Relaxed structures: La5SnTe4

In La5SnTe4, one La atom in 15 (next to 1 Sn and 5 Te) was replaced by Y, Ce or Lu. All runs used one cell of 30 atoms, in which the atoms and the lattice relaxed.

La5SnTe4 (I4/m), relaxed in PBEsol (our DFT code):
{"group": "I4/m", "cell": {"a": 10.151, "c": 6.406}, "sites": [["La", "2a", 0, 0, 0], ["La", "8h", 0.0994, 0.2964, 0.5], ["Sn", "2b", 0, 0, 0.5], ["Te", "8h", 0.0989, 0.3008, 0]]}

La5SnTe4 (I4/m), relaxed in optPBE-vdW (VASP):
{"group": "I4/m", "cell": {"a": 10.346, "c": 6.528}, "sites": [["La", "2a", 0, 0, 0], ["La", "8h", 0.0992, 0.706, 0.5], ["Sn", "2b", 0, 0, 0.5], ["Te", "8h", 0.0981, 0.6985, 0]]}

La5SnTe4 (I4/m), relaxed in HSE06 (our DFT code):
{"group": "I4/m", "cell": {"a": 10.269, "c": 6.477}, "sites": [["La", "2a", 0, 0, 0], ["La", "8h", 0.0988, 0.2939, 0.5], ["Sn", "2b", 0, 0, 0.5], ["Te", "8h", 0.0983, 0.3014, 0]]}

Y substituting for La (next to 1 Sn and 5 Te) in La5SnTe4 (I4/m), 1 in 15, relaxed in r2SCAN (our DFT code):
30
Lattice="0.003 10.2869 0 10.2943 0.003 0 5.1487 5.145 -9.7399" pbc="T T T"
Te 9.28 7.185 -6.59
La 8.171 4.123 -6.489
Sn 5.144 5.142 -6.496
La 12.415 6.163 -6.488
La 6.165 8.17 -6.489
Te 13.4 9.277 -6.497
La 10.297 10.281 -6.492
Te 7.194 11.299 -6.498
La 4.129 12.404 -6.463
Te 11.307 13.384 -6.497
La 11.311 3.028 -3.251
La 9.274 7.262 -3.277
La 3.025 9.264 -3.25
La 7.269 11.305 -3.252
Te 8.252 4.132 -3.243
La 5.148 5.136 -3.247
Te 2.046 6.154 -3.242
Te 6.158 8.239 -3.243
Sn 10.292 10.287 -3.244
Te 4.131 2.04 -3.15
La 10.263 0.017 0
Te 7.097 1.022 0
Y 4.153 2.18 0
Te 1.111 3.083 0
La 8.201 4.105 0
Sn 5.147 5.085 0
La 2.141 6.188 0
Te 9.287 7.185 0
La 6.156 8.13 0
Te 3.126 9.388 0

Y substituting for La (next to 1 Sn and 5 Te) in La5SnTe4 (I4/m), 1 in 15, relaxed in PBEsol (our DFT code):
30
Lattice="0.004 10.1139 0 10.1234 0.004 0 5.0637 5.059 -9.58" pbc="T T T"
Te 9.121 7.07 -6.478
La 8.061 4.053 -6.384
Sn 5.059 5.057 -6.388
La 12.183 6.063 -6.383
La 6.07 8.059 -6.384
Te 13.172 9.114 -6.39
La 10.127 10.108 -6.387
Te 7.083 11.116 -6.391
La 4.058 12.17 -6.354
Te 11.126 13.154 -6.39
La 11.129 3.004 -3.196
Te 8.109 4.055 -3.19
La 5.063 5.049 -3.193
Te 2.019 6.057 -3.189
La 9.118 7.115 -3.226
Te 6.062 8.095 -3.191
La 3.002 9.108 -3.196
Sn 10.123 10.115 -3.192
La 7.123 11.118 -3.197
Te 4.057 2.011 -3.102
La 10.089 0.023 0
Te 6.986 1.009 0
Y 4.076 2.11 0
Te 1.096 3.033 0
La 8.096 4.029 0
Sn 5.066 4.998 0
La 2.085 6.094 0
Te 9.127 7.071 0
La 6.055 8.019 0
Te 3.065 9.227 0

Y substituting for La (next to 1 Sn and 5 Te) in La5SnTe4 (I4/m), 1 in 15, relaxed in optPBE-vdW (VASP):
30
Lattice="0.0038 10.3083 0 10.3162 0.0038 0 5.16 5.156 -9.7613" pbc="T T T"
Te 9.302 7.199 -6.603
La 8.191 4.129 -6.505
Sn 5.155 5.153 -6.51
La 12.438 6.18 -6.504
La 6.184 8.19 -6.505
Te 13.431 9.298 -6.511
La 10.32 10.302 -6.507
Te 7.21 11.322 -6.512
La 4.135 12.428 -6.474
Te 11.33 13.414 -6.51
La 11.34 3.038 -3.256
Te 8.271 4.142 -3.251
La 5.16 5.146 -3.254
La 9.292 7.276 -3.287
Te 6.17 8.258 -3.251
La 3.035 9.281 -3.256
Sn 10.315 10.309 -3.252
La 7.282 11.333 -3.258
Te 4.142 2.043 -3.158
Te 2.05 6.166 -3.249
La 10.281 0.02 0
Te 7.111 1.021 0
Y 4.159 2.183 0
Te 1.111 3.093 0
La 8.225 4.108 0
Sn 5.161 5.094 0
La 2.146 6.207 0
Te 9.308 7.199 0
La 6.169 8.146 0
Te 3.131 9.409 0

Y substituting for La (next to 1 Sn and 5 Te) in La5SnTe4 (I4/m), 1 in 15, relaxed in HSE06 (our DFT code):
30
Lattice="0.0053 10.2299 0 10.2406 0.0053 0 5.1229 5.1176 -9.6863" pbc="T T T"
Te 9.231 7.147 -6.557
Sn 5.118 5.114 -6.461
Te 13.329 9.229 -6.464
La 10.246 10.229 -6.454
Te 7.16 11.235 -6.465
Te 11.251 13.312 -6.464
La 8.129 4.099 -6.448
La 12.352 6.129 -6.446
La 6.128 8.129 -6.447
La 4.112 12.333 -6.427
La 9.229 7.221 -3.259
La 11.246 3.017 -3.239
Te 8.206 4.111 -3.222
La 5.123 5.111 -3.232
Te 2.037 6.118 -3.221
Te 6.128 8.195 -3.222
La 3.012 9.211 -3.238
Sn 10.241 10.232 -3.225
La 7.234 11.242 -3.24
Te 4.108 2.03 -3.13
La 10.209 0.017 0
Te 7.059 1.019 0
Y 4.135 2.165 0
Te 1.11 3.065 0
La 8.164 4.087 0
Sn 5.121 5.057 0
La 2.129 6.159 0
Te 9.241 7.147 0
La 6.13 8.087 0
Te 3.116 9.342 0

Lu substituting for La (next to 1 Sn and 5 Te) in La5SnTe4 (I4/m), 1 in 15, relaxed in r2SCAN (our DFT code):
30
Lattice="0.0057 10.2717 0 10.2826 0.0057 0 5.1441 5.1387 -9.7283" pbc="T T T"
Te 9.268 7.174 -6.63
La 8.161 4.112 -6.478
Sn 5.137 5.133 -6.49
La 12.403 6.154 -6.474
La 6.155 8.161 -6.476
Te 13.385 9.265 -6.492
La 10.288 10.269 -6.481
Te 7.188 11.281 -6.494
Te 11.297 13.365 -6.492
La 4.126 12.383 -6.445
La 11.293 3.028 -3.252
La 9.265 7.25 -3.284
La 3.023 9.245 -3.25
La 7.264 11.287 -3.254
Te 8.241 4.127 -3.236
La 5.144 5.13 -3.247
Te 2.044 6.142 -3.234
Te 6.153 8.226 -3.236
Sn 10.281 10.272 -3.238
Te 4.124 2.036 -3.098
La 10.239 0.021 0
Te 7.044 1.031 0
Lu 4.163 2.206 0
Te 1.16 3.068 0
La 8.208 4.095 0
Sn 5.141 5.053 0
La 2.144 6.195 0
Te 9.279 7.174 0
La 6.149 8.106 0
Te 3.138 9.426 0

Lu substituting for La (next to 1 Sn and 5 Te) in La5SnTe4 (I4/m), 1 in 15, relaxed in PBEsol (our DFT code):
30
Lattice="0.0064 10.1001 0 10.1131 0.0064 0 5.0597 5.0532 -9.57" pbc="T T T"
Te 9.11 7.06 -6.515
La 8.053 4.043 -6.374
Sn 5.053 5.048 -6.383
La 12.172 6.054 -6.37
La 6.059 8.051 -6.373
Te 13.158 9.103 -6.386
La 10.119 10.096 -6.378
Te 7.078 11.1 -6.388
Te 11.117 13.135 -6.385
La 4.056 12.151 -6.336
La 11.113 3.004 -3.197
Te 8.099 4.05 -3.184
La 5.06 5.043 -3.192
Te 2.018 6.047 -3.182
La 9.11 7.104 -3.234
Te 6.057 8.082 -3.185
La 2.999 9.09 -3.196
Sn 10.113 10.102 -3.187
La 7.118 11.101 -3.2
Te 4.05 2.007 -3.055
La 10.066 0.029 0
Te 6.937 1.015 0
Lu 4.085 2.134 0
Te 1.141 3.021 0
La 8.105 4.019 0
Sn 5.062 4.967 0
La 2.091 6.105 0
Te 9.12 7.062 0
La 6.047 7.995 0
Te 3.076 9.267 0

Lu substituting for La (next to 1 Sn and 5 Te) in La5SnTe4 (I4/m), 1 in 15, relaxed in optPBE-vdW (VASP):
30
Lattice="0.0063 10.2954 0 10.307 0.0063 0 5.1566 5.1508 -9.7519" pbc="T T T"
Te 9.292 7.19 -6.638
La 8.184 4.12 -6.495
Sn 5.15 5.146 -6.506
La 12.43 6.172 -6.491
La 6.174 8.182 -6.492
Te 13.418 9.288 -6.507
La 10.313 10.292 -6.496
Te 7.206 11.306 -6.509
La 4.134 12.41 -6.458
Te 11.323 13.397 -6.507
La 11.324 3.038 -3.26
La 5.157 5.141 -3.256
La 9.285 7.265 -3.294
La 3.033 9.264 -3.257
La 7.279 11.316 -3.261
Te 8.262 4.137 -3.245
Te 2.049 6.155 -3.243
Te 6.166 8.246 -3.244
Sn 10.307 10.296 -3.246
Te 4.135 2.039 -3.114
La 10.262 0.022 0
Te 7.067 1.028 0
Lu 4.17 2.213 0
Te 1.153 3.08 0
La 8.232 4.101 0
Sn 5.156 5.068 0
La 2.148 6.214 0
Te 9.301 7.19 0
La 6.163 8.126 0
Te 3.143 9.445 0

Lu substituting for La (next to 1 Sn and 5 Te) in La5SnTe4 (I4/m), 1 in 15, relaxed in HSE06 (our DFT code):
30
Lattice="0.0078 10.2183 0 10.2325 0.0078 0 5.1201 5.1131 -9.6791" pbc="T T T"
Te 9.222 7.139 -6.589
Sn 5.114 5.107 -6.458
Te 13.318 9.221 -6.463
Te 7.156 11.22 -6.465
Te 11.245 13.298 -6.463
La 8.122 4.089 -6.438
La 12.345 6.122 -6.434
La 6.119 8.122 -6.436
La 10.241 10.221 -6.445
La 4.111 12.317 -6.414
La 9.223 7.211 -3.265
La 11.232 3.017 -3.243
Te 8.198 4.108 -3.216
La 5.121 5.108 -3.234
Te 2.036 6.107 -3.214
Te 6.125 8.185 -3.217
La 3.009 9.194 -3.241
Sn 10.234 10.22 -3.221
La 7.232 11.228 -3.245
Te 4.102 2.025 -3.09
La 10.192 0.019 0
Te 7.019 1.026 0
Lu 4.144 2.19 0
Te 1.148 3.054 0
La 8.17 4.082 0
Sn 5.118 5.037 0
La 2.131 6.167 0
Te 9.236 7.139 0
La 6.127 8.069 0
Te 3.128 9.376 0
